Relaxed structures: Ti2IrSi2

In Ti2IrSi2, every Ir atom was replaced by Ru, Pd or Pt. Each began in the structure of Ti2IrSi2, and the atoms and the lattice relaxed within its symmetry.

Ti2IrSi2 (P4/mbm), relaxed in BLYP (Quantum ESPRESSO):
{"group": "P4/mbm", "cell": {"a": 6.211, "c": 3.992}, "sites": [["Ir", "2b", 0, 0, 0.5], ["Si", "4h", 0.1373, 0.3627, 0.5], ["Ti", "4g", 0.163, 0.663, 0]]}

Ti2IrSi2 (P4/mbm), relaxed in MS-B86bl (VASP):
{"group": "P4/mbm", "cell": {"a": 6.109, "c": 3.92}, "sites": [["Ir", "2b", 0, 0, 0.5], ["Si", "4h", 0.1367, 0.3633, 0.5], ["Ti", "4g", 0.1644, 0.6644, 0]]}

Ti2RuSi2 (P4/mbm), relaxed in MS-B86bl (VASP):
{"group": "P4/mbm", "cell": {"a": 6.156, "c": 3.853}, "sites": [["Ru", "2b", 0, 0, 0.5], ["Si", "4h", 0.1369, 0.3631, 0.5], ["Ti", "4g", 0.168, 0.668, 0]]}

Ti2PdSi2 (P4/mbm), relaxed in MS-B86bl (VASP):
{"group": "P4/mbm", "cell": {"a": 6.234, "c": 3.805}, "sites": [["Pd", "2b", 0, 0, 0.5], ["Si", "4h", 0.1324, 0.3676, 0.5], ["Ti", "4g", 0.1681, 0.6681, 0]]}

Ti2PtSi2 (P4/mbm), relaxed in BLYP (Quantum ESPRESSO):
{"group": "P4/mbm", "cell": {"a": 6.31, "c": 3.91}, "sites": [["Pt", "2b", 0, 0, 0.5], ["Si", "4h", 0.132, 0.368, 0.5], ["Ti", "4g", 0.167, 0.667, 0]]}

Ti2PtSi2 (P4/mbm), relaxed in MS-B86bl (VASP):
{"group": "P4/mbm", "cell": {"a": 6.191, "c": 3.846}, "sites": [["Pt", "2b", 0, 0, 0.5], ["Si", "4h", 0.1327, 0.3673, 0.5], ["Ti", "4g", 0.1668, 0.6668, 0]]}
